Relaxed structures: Cu2CdGeSe4

In Cu2CdGeSe4, a fraction x of the Se atoms was replaced by S. Every composition used one cell of 8 atoms with 4 of these sites, and the atoms and the lattice relaxed.

Cu2CdGeSe4 (I-42m), relaxed in LDA (VASP):
{"group": "I-42m", "cell": {"a": 5.68, "c": 10.957}, "sites": [["Cd", "2a", 0, 0, 0], ["Cu", "4d", 0, 0.5, 0.25], ["Ge", "2b", 0, 0, 0.5], ["Se", "8i", 0.2338, 0.2338, 0.6376]]}

Cu2CdGeSe3S (Cm), relaxed in r2SCAN (VASP):
{"group": "Cm", "cell": {"a": 8.058, "b": 8.078, "c": 6.762, "beta": 126.06}, "sites": [["Cd", "2a", 0.0087, 0, 0.0101], ["Cu", "4b", 0.497, 0.2355, 0.4888], ["Ge", "2a", 0.4971, 0, 0.0058], ["S", "2a", 0.4035, 0, 0.2646], ["Se", "2a", 0.3656, 0.5, 0.2789], ["Se", "4b", 0.3656, 0.2312, 0.7315]]}

Cu2CdGeSe3S (Cm), relaxed in PBEsol (GPAW):
{"group": "Cm", "cell": {"a": 7.998, "b": 8.021, "c": 6.733, "beta": 125.96}, "sites": [["Cd", "2a", 0.0088, 0, 0.0107], ["Cu", "4b", 0.4972, 0.2359, 0.4889], ["Ge", "2a", 0.4966, 0, 0.0052], ["S", "2a", 0.4013, 0, 0.2666], ["Se", "2a", 0.3692, 0.5, 0.2815], ["Se", "4b", 0.3649, 0.234, 0.7291]]}

Cu2CdGeSe2S2 (Fmm2), relaxed in LDA (VASP):
{"group": "Fmm2", "cell": {"a": 7.814, "b": 7.839, "c": 10.686}, "sites": [["Cd", "4a", 0, 0, 0.0108], ["Cu", "8b", 0.25, 0.25, 0.2389], ["Ge", "4a", 0, 0, 0.5052], ["S", "8d", 0.2283, 0, 0.6385], ["Se", "8c", 0, 0.2357, 0.3646]]}

Cu2CdGeSeS3 (Cm), relaxed in PBEsol (GPAW):
{"group": "Cm", "cell": {"a": 7.815, "b": 7.802, "c": 6.562, "beta": 126.03}, "sites": [["Cd", "2a", 0.4985, 0.5, 0.9892], ["Cu", "4b", 0.0082, 0.2645, 0.5113], ["Ge", "2a", 0.4919, 0, 0.9946], ["S", "2a", 0.3975, 0, 0.2622], ["S", "4b", 0.3635, 0.2285, 0.7275], ["Se", "2a", 0.3688, 0.5, 0.2765]]}

Cu2CdGeS4 (I-42m), relaxed in LDA (VASP):
{"group": "I-42m", "cell": {"a": 5.402, "c": 10.38}, "sites": [["Cd", "2a", 0, 0, 0], ["Cu", "4d", 0, 0.5, 0.25], ["Ge", "2b", 0, 0, 0.5], ["S", "8i", 0.2302, 0.2302, 0.6363]]}
